Relaxed structures: Li2N3

In Li2N3, every N atom was replaced by C, O, P or As. Each began in the structure of Li2N3, and the atoms and the lattice relaxed within its symmetry.

Li2C3 (C2/m), held on the lattice of Li2N3, relaxed in PBE+D3(BJ) (Quantum ESPRESSO):
{"group": "C2/m", "cell": {"a": 5.208, "b": 11.639, "c": 3.297, "beta": 118.69}, "sites": [["C", "4i", 0.1698, 0, 0.6689], ["C", "8j", 0.1504, 0.3967, 0.1506], ["Li", "4f", 0.25, 0.25, 0.5], ["Li", "4g", 0, 0.1024, 0]]}
